Relaxed structures: LaGa2Si2

In LaGa2Si2, every La atom was replaced by Ca, Sr or Y. Each began in the structure of LaGa2Si2, and the atoms and the lattice relaxed within its symmetry.

LaGa2Si2 (P-3m1), relaxed in AM05 (VASP):
{"group": "P-3m1", "cell": {"a": 4.273, "c": 6.687}, "sites": [["Ga", "2d", "1/3", "2/3", 0.3453], ["La", "1a", 0, 0, 0], ["Si", "2d", "1/3", "2/3", 0.7199]]}

LaGa2Si2 (P-3m1), relaxed in r2SCAN+rVV10 (our DFT code):
{"group": "P-3m1", "cell": {"a": 4.284, "c": 6.792}, "sites": [["Ga", "2d", "1/3", "2/3", 0.3491], ["La", "1a", 0, 0, 0], ["Si", "2d", "1/3", "2/3", 0.7177]]}

LaGa2Si2 (P-3m1), relaxed in MS-B86bl (VASP):
{"group": "P-3m1", "cell": {"a": 4.315, "c": 6.763}, "sites": [["Ga", "2d", "1/3", "2/3", 0.3442], ["La", "1a", 0, 0, 0], ["Si", "2d", "1/3", "2/3", 0.7172]]}

LaGa2Si2 (P-3m1), relaxed in HSE06 (our DFT code):
{"group": "P-3m1", "cell": {"a": 4.301, "c": 6.798}, "sites": [["Ga", "2d", "1/3", "2/3", 0.3495], ["La", "1a", 0, 0, 0], ["Si", "2d", "1/3", "2/3", 0.7206]]}

LaGa2Si2 (P-3m1), relaxed in HSEsol+SOC (our DFT code):
{"group": "P-3m1", "cell": {"a": 4.265, "c": 6.735}, "sites": [["Ga", "2d", "1/3", "2/3", 0.3476], ["La", "1a", 0, 0, 0], ["Si", "2d", "1/3", "2/3", 0.7199]]}

CaGa2Si2 (P-3m1), relaxed in PBEsol (our DFT code) (doubtful: two programs disagree under PBEsol):
{"group": "P-3m1", "cell": {"a": 4.121, "c": 6.941}, "sites": [["Ca", "1a", 0, 0, 0], ["Ga", "2d", "1/3", "2/3", 0.3554], ["Si", "2d", "1/3", "2/3", 0.7354]]}

CaGa2Si2 (P-3m1), relaxed in AM05 (VASP):
{"group": "P-3m1", "cell": {"a": 4.119, "c": 6.959}, "sites": [["Ca", "1a", 0, 0, 0], ["Ga", "2d", "1/3", "2/3", 0.3562], ["Si", "2d", "1/3", "2/3", 0.7345]]}

CaGa2Si2 (P-3m1), relaxed in r2SCAN+rVV10 (our DFT code):
{"group": "P-3m1", "cell": {"a": 4.11, "c": 7.072}, "sites": [["Ca", "1a", 0, 0, 0], ["Ga", "2d", "1/3", "2/3", 0.3582], ["Si", "2d", "1/3", "2/3", 0.7325]]}

CaGa2Si2 (P-3m1), relaxed in MS-B86bl (VASP):
{"group": "P-3m1", "cell": {"a": 4.142, "c": 7.202}, "sites": [["Ca", "1a", 0, 0, 0], ["Ga", "2d", "1/3", "2/3", 0.3625], ["Si", "2d", "1/3", "2/3", 0.7313]]}

CaGa2Si2 (P-3m1), relaxed in HSE06 (our DFT code):
{"group": "P-3m1", "cell": {"a": 4.133, "c": 7.13}, "sites": [["Ca", "1a", 0, 0, 0], ["Ga", "2d", "1/3", "2/3", 0.3584], ["Si", "2d", "1/3", "2/3", 0.7325]]}

CaGa2Si2 (P-3m1), relaxed in HSEsol+SOC (our DFT code):
{"group": "P-3m1", "cell": {"a": 4.102, "c": 7.04}, "sites": [["Ca", "1a", 0, 0, 0], ["Ga", "2d", "1/3", "2/3", 0.3581], ["Si", "2d", "1/3", "2/3", 0.7334]]}

SrGa2Si2 (P-3m1), relaxed in PBEsol (our DFT code):
{"group": "P-3m1", "cell": {"a": 4.159, "c": 7.301}, "sites": [["Ga", "2d", "1/3", "2/3", 0.3608], ["Si", "2d", "1/3", "2/3", 0.7224], ["Sr", "1a", 0, 0, 0]]}

SrGa2Si2 (P-3m1), relaxed in AM05 (VASP):
{"group": "P-3m1", "cell": {"a": 4.161, "c": 7.319}, "sites": [["Ga", "2d", "1/3", "2/3", 0.3613], ["Si", "2d", "1/3", "2/3", 0.7214], ["Sr", "1a", 0, 0, 0]]}

SrGa2Si2 (P-3m1), relaxed in r2SCAN+rVV10 (our DFT code):
{"group": "P-3m1", "cell": {"a": 4.161, "c": 7.389}, "sites": [["Ga", "2d", "1/3", "2/3", 0.3618], ["Si", "2d", "1/3", "2/3", 0.72], ["Sr", "1a", 0, 0, 0]]}

SrGa2Si2 (P-3m1), relaxed in MS-B86bl (VASP):
{"group": "P-3m1", "cell": {"a": 4.189, "c": 7.526}, "sites": [["Ga", "2d", "1/3", "2/3", 0.368], ["Si", "2d", "1/3", "2/3", 0.7198], ["Sr", "1a", 0, 0, 0]]}

SrGa2Si2 (P-3m1), relaxed in HSE06 (our DFT code):
{"group": "P-3m1", "cell": {"a": 4.184, "c": 7.431}, "sites": [["Ga", "2d", "1/3", "2/3", 0.3619], ["Si", "2d", "1/3", "2/3", 0.7207], ["Sr", "1a", 0, 0, 0]]}

SrGa2Si2 (P-3m1), relaxed in HSEsol+SOC (our DFT code):
{"group": "P-3m1", "cell": {"a": 4.15, "c": 7.337}, "sites": [["Ga", "2d", "1/3", "2/3", 0.3614], ["Si", "2d", "1/3", "2/3", 0.7214], ["Sr", "1a", 0, 0, 0]]}

YGa2Si2 (P-3m1), relaxed in PBEsol (our DFT code):
{"group": "P-3m1", "cell": {"a": 4.251, "c": 6.256}, "sites": [["Ga", "2d", "1/3", "2/3", 0.3321], ["Si", "2d", "1/3", "2/3", 0.7291], ["Y", "1a", 0, 0, 0]]}

YGa2Si2 (P-3m1), relaxed in AM05 (VASP):
{"group": "P-3m1", "cell": {"a": 4.247, "c": 6.251}, "sites": [["Ga", "2d", "1/3", "2/3", 0.3323], ["Si", "2d", "1/3", "2/3", 0.7292], ["Y", "1a", 0, 0, 0]]}

YGa2Si2 (P-3m1), relaxed in r2SCAN+rVV10 (our DFT code):
{"group": "P-3m1", "cell": {"a": 4.25, "c": 6.359}, "sites": [["Ga", "2d", "1/3", "2/3", 0.3372], ["Si", "2d", "1/3", "2/3", 0.7276], ["Y", "1a", 0, 0, 0]]}

YGa2Si2 (P-3m1), relaxed in HSE06 (our DFT code):
{"group": "P-3m1", "cell": {"a": 4.257, "c": 6.421}, "sites": [["Ga", "2d", "1/3", "2/3", 0.3427], ["Si", "2d", "1/3", "2/3", 0.7326], ["Y", "1a", 0, 0, 0]]}

YGa2Si2 (P-3m1), relaxed in HSEsol+SOC (our DFT code):
{"group": "P-3m1", "cell": {"a": 4.233, "c": 6.32}, "sites": [["Ga", "2d", "1/3", "2/3", 0.338], ["Si", "2d", "1/3", "2/3", 0.7305], ["Y", "1a", 0, 0, 0]]}

CaGa2Si2 (P-3m1), held on the lattice of LaGa2Si2, relaxed in r2SCAN (our DFT code):
{"group": "P-3m1", "cell": {"a": 4.298, "c": 6.816}, "sites": [["Ca", "1a", 0, 0, 0], ["Ga", "2d", "1/3", "2/3", 0.3478], ["Si", "2d", "1/3", "2/3", 0.7284]]}

CaGa2Si2 (P-3m1), held on the lattice of LaGa2Si2, relaxed in PBEsol (our DFT code):
{"group": "P-3m1", "cell": {"a": 4.278, "c": 6.685}, "sites": [["Ca", "1a", 0, 0, 0], ["Ga", "2d", "1/3", "2/3", 0.3438], ["Si", "2d", "1/3", "2/3", 0.7316]]}

CaGa2Si2 (P-3m1), held on the lattice of LaGa2Si2, relaxed in AM05 (VASP):
{"group": "P-3m1", "cell": {"a": 4.274, "c": 6.686}, "sites": [["Ca", "1a", 0, 0, 0], ["Ga", "2d", "1/3", "2/3", 0.3444], ["Si", "2d", "1/3", "2/3", 0.7316]]}

CaGa2Si2 (P-3m1), held on the lattice of LaGa2Si2, relaxed in r2SCAN+rVV10 (our DFT code):
{"group": "P-3m1", "cell": {"a": 4.284, "c": 6.793}, "sites": [["Ca", "1a", 0, 0, 0], ["Ga", "2d", "1/3", "2/3", 0.3475], ["Si", "2d", "1/3", "2/3", 0.7295]]}

CaGa2Si2 (P-3m1), held on the lattice of LaGa2Si2, relaxed in MS-B86bl (VASP):
{"group": "P-3m1", "cell": {"a": 4.317, "c": 6.749}, "sites": [["Ca", "1a", 0, 0, 0], ["Ga", "2d", "1/3", "2/3", 0.3417], ["Si", "2d", "1/3", "2/3", 0.7263]]}

CaGa2Si2 (P-3m1), held on the lattice of LaGa2Si2, relaxed in HSE06 (our DFT code):
{"group": "P-3m1", "cell": {"a": 4.3, "c": 6.8}, "sites": [["Ca", "1a", 0, 0, 0], ["Ga", "2d", "1/3", "2/3", 0.3477], ["Si", "2d", "1/3", "2/3", 0.7306]]}

CaGa2Si2 (P-3m1), held on the lattice of LaGa2Si2, relaxed in HSEsol+SOC (our DFT code):
{"group": "P-3m1", "cell": {"a": 4.264, "c": 6.736}, "sites": [["Ca", "1a", 0, 0, 0], ["Ga", "2d", "1/3", "2/3", 0.3462], ["Si", "2d", "1/3", "2/3", 0.7311]]}
